Relaxed structures: Al2MnNi

Biaxial strain was applied to Al2MnNi in the (100) plane. Positive strain is tensile. The atoms and the rest of the lattice relaxed, so that the only stress is the imposed one.

Al2MnNi (P4/mmm), -1.5% biaxial strain in the (100) plane, spin-polarized, relaxed in PBE (VASP):
{"group": "Pmmm", "cell": {"a": 2.759, "b": 2.838, "c": 6.322}, "sites": [["Al", "2q", 0, 0, 0.2384], ["Mn", "1h", 0.5, 0.5, 0.5], ["Ni", "1f", 0.5, 0.5, 0]]}

Al2MnNi (P4/mmm), -3% biaxial strain in the (100) plane, spin-polarized, relaxed in PBE (VASP):
{"group": "Pmmm", "cell": {"a": 2.717, "b": 2.884, "c": 6.226}, "sites": [["Al", "2q", 0, 0, 0.2386], ["Mn", "1h", 0.5, 0.5, 0.5], ["Ni", "1f", 0.5, 0.5, 0]]}

Al2MnNi (P4/mmm), -4.5% biaxial strain in the (100) plane, spin-polarized, relaxed in PBE (VASP):
{"group": "Pmmm", "cell": {"a": 2.675, "b": 2.947, "c": 6.13}, "sites": [["Al", "2q", 0, 0, 0.2387], ["Mn", "1h", 0.5, 0.5, 0.5], ["Ni", "1f", 0.5, 0.5, 0]]}

Al2MnNi (P4/mmm), -4.5% biaxial strain in the (100) plane, other dimensions held, spin-polarized, relaxed in PBE (VASP):
{"group": "Pmmm", "cell": {"a": 2.675, "b": 2.801, "c": 6.13}, "sites": [["Al", "2q", 0, 0, 0.2401], ["Mn", "1h", 0.5, 0.5, 0.5], ["Ni", "1f", 0.5, 0.5, 0]]}
